Relaxed structures: Cr2F3Cl3

Sheets with different numbers of (0001) layers were taken from layered Cr2F3Cl3, stacked as in the bulk. Indices refer to the conventional cell of the ordered crystal (R3). Each sheet stands free in vacuum, and its atoms and in-plane lattice relaxed.

A sheet of Cr2F3Cl3 (R3), 1 layer, spin-polarized, relaxed in rev-vdW-DF2 (VASP):
8
Lattice="5.6031 0 0 -2.8016 4.8525 0 0 0 15.3552" pbc="T T F"
F 3.321 0 6.5
F 1.141 1.977 6.5
F -1.66 2.876 6.5
Cr 2.802 1.617 7.501
Cr 0 3.235 7.501
Cl 1.846 0 8.86
Cl -0.923 1.599 8.86
Cl 1.878 3.253 8.86

A sheet of Cr2F3Cl3 (R3), 2 layers, spin-polarized, relaxed in rev-vdW-DF2 (VASP):
16
Lattice="5.6033 0 0 -2.8017 4.8526 0 0 0 20.4753" pbc="T T F"
F 3.321 0.001 6.456
F 1.142 1.975 6.456
F 3.941 2.876 6.456
Cr 2.802 1.618 7.458
Cr 0 3.235 7.455
Cl -0.921 1.601 8.816
Cl 1.875 3.255 8.816
Cl -0.955 4.849 8.816
F 3.935 0.343 11.67
F 1.131 1.273 11.67
F 3.339 3.236 11.67
Cr 0 0 12.664
Cr 2.802 1.618 12.662
Cl -0.924 1.636 14.021
Cl 1.847 3.234 14.021
Cl -0.923 4.835 14.021
